Relaxed structures: LaCuSi

In LaCuSi, one Si atom in 8 was replaced by Zn, Ge or Pb. All runs used one cell of 24 atoms, in which the atoms and the lattice relaxed.

Zn substituting for Si in LaCuSi (P63/mmc), 1 in 8, relaxed in PBEsol (VASP):
{"group": "P-6m2", "cell": {"a": 8.38, "c": 8.224}, "sites": [["Cu", "1b", 0, 0, 0.5], ["Cu", "1c", "1/3", "2/3", 0], ["Cu", "3j", 0.3475, 0.1738, 0], ["Cu", "3k", 0.5004, 0.0009, 0.5], ["La", "2i", "2/3", "1/3", 0.2551], ["La", "6n", 0.1686, 0.3373, 0.2521], ["Si", "1d", "1/3", "2/3", 0.5], ["Si", "3j", 0.0034, 0.5017, 0], ["Si", "3k", 0.3315, 0.1657, 0.5], ["Zn", "1a", 0, 0, 0]]}

Ge substituting for Si in LaCuSi (P63/mmc), 1 in 8, relaxed in PBEsol (VASP):
{"group": "P-6m2", "cell": {"a": 8.418, "c": 8.129}, "sites": [["Cu", "1b", 0, 0, 0.5], ["Cu", "1c", "1/3", "2/3", 0], ["Cu", "3j", 0.3395, 0.1697, 0], ["Cu", "3k", 0, 0.5, 0.5], ["Ge", "1a", 0, 0, 0], ["La", "2i", "2/3", "1/3", 0.2507], ["La", "6n", 0.1668, 0.3337, 0.2503], ["Si", "1d", "1/3", "2/3", 0.5], ["Si", "3j", 0.0007, 0.5003, 0], ["Si", "3k", 0.3331, 0.1665, 0.5]]}

Pb substituting for Si in LaCuSi (P63/mmc), 1 in 8, relaxed in PBEsol (VASP):
{"group": "P-6m2", "cell": {"a": 8.495, "c": 8.17}, "sites": [["Cu", "1c", "1/3", "2/3", 0], ["Cu", "1f", "2/3", "1/3", 0.5], ["Cu", "3j", 0.3093, 0.1547, 0], ["Cu", "3k", 0.1658, 0.3316, 0.5], ["La", "2g", 0, 0, 0.2533], ["La", "6n", 0.0067, 0.5034, 0.2554], ["Pb", "1e", "2/3", "1/3", 0], ["Si", "1d", "1/3", "2/3", 0.5], ["Si", "3j", 0.168, 0.336, 0], ["Si", "3k", 0.3348, 0.1674, 0.5]]}
